Crystal record: BiAsO4 (I41/amd)

BiAsO4 was derived from BiVO4 (I41/amd) by replacing V by Ta, then replacing Ta by As.

We optimised the atoms and lattice with plane-wave HSE06 in VASP, keeping the symmetry. We then ran mBJ (VASP) on the result. For comparison we relaxed it with r2SCAN (VASP) and the machine-learned potential MACE-MPA-0.

Computing times, on virtual CPUs of a shared Intel Xeon server
Method | k-points | One run
HSE06 (VASP) | 2×2×2 | 4.9 min on 2 CPUs
r2SCAN (VASP) | 5×5×5 | 3.7 min on 1 CPU
mBJ (VASP) | 5×5×5 | 3.2 min on 1 CPU
LC-ωPBE (VASP) | 3×3×3 | 1.8 min on 12 CPUs
HSE06+BSE (VASP) | 5×5×5 | 11 min on 16 CPUs
MACE-MPA-0 | n/a | under 1 s on 1 CPU
One run is the wall time to compute the 12-atom cell from scratch, at fixed geometry with those k-points, plus any analysis of its bands, orbitals and charges, which differs between methods. Semilocal runs correct the energies, forces and stresses of HSE06 (VASP) for a coarse k-mesh, and a single run's time leaves them out. The time of a method with +BSE in its name includes its semilocal bands and screening, but not the run whose gap it borrows.

Spin-orbit coupling is left out of the properties listed below, though the crystal holds Bi. Optical values are for the mean permittivity over polarisations, from direct transitions, broadened by 0.1 eV or more, and lack excitons, local fields and phonons. They have a k-mesh of their own (10×10×10), which can leave them a few per cent off. For HSE06 they come from its own bands, often on a coarser mesh. The onset of absorption is not the band gap. In tests on known crystals, it was typically 23% too low in PBEsol and 8% too low in r2SCAN, but 9% too high with the hybrid HSE06. In tests on transparent crystals, the index at 589 nm was typically 11% too high in PBEsol and 6% too high in r2SCAN, and 3 or 4% off with the hybrid HSE06. In tests on known crystals, the index and extinction at 193 nm were typically 0.1 off, and at times 0.6. A method whose gap is too narrow can find absorption in a crystal that is really transparent at that wavelength. The HSE06 k-mesh is coarse, which can put its gap about 0.1 eV off.

Tetragonal, I41/amd (No. 141, origin choice 1), with a = 7.286 Å, c = 6.450 Å
O 16h (0.322, 0, 0.080)
As 4b (0, 0, 1/2)
Bi 4a (0, 0, 0)

Bi has 8 O at 2.40 to 2.49 Å; As has 4 O at 1.70 Å.

At 0 K, PBEsol in the program VASP finds no imaginary vibration at the zone centre.

Band gap (eV): HSE06 gives 4.87, r2SCAN gives 3.95, mBJ gives 4.73
Formation energy (eV/atom): HSE06 gives −1.336, r2SCAN gives −1.446, MACE-MPA-0 gives −1.480
Volume per atom (Å³): HSE06 gives 14.27, r2SCAN gives 14.30, MACE-MPA-0 gives 14.77
Onset of strong absorption (10 per μm), in eV: HSE06 gives 4.98, r2SCAN gives 4.05
Reflectance at 589 nm (%): HSE06 gives 11.3, r2SCAN gives 13.9
Refractive index at 589 nm: HSE06 gives 2.01, r2SCAN gives 2.19
Extinction coefficient at 193 nm: HSE06 gives 0.83, r2SCAN gives 1.11
Bulk modulus (GPa): MACE-MPA-0 gives 105

In HSE06 the gap is indirect. LC-ωPBE typically makes a semiconductor's gap 4.5 eV too wide. The hybrid LC-ωPBE in the program VASP disagrees on the band gap, giving 10.00 eV. Excitons were added by the Bethe-Salpeter equation (HSE06+BSE, in VASP), on PBEsol bands moved rigidly to the gap of HSE06. The equation's k-mesh and limited bands can put its refractive index 5% off, or 10% near the absorption edge. HSE06's gap is often 1 to 3 eV too narrow in a wide-gap crystal, and about 1 eV in a thin film, which puts the excitons too low by as much, and an index up to 15% too high. In HSE06+BSE, the mean refractive index at 589 nm is 2.30.

A sample of this composition has been made, with a cell that fits I41/a (Sejkora et al., 1994).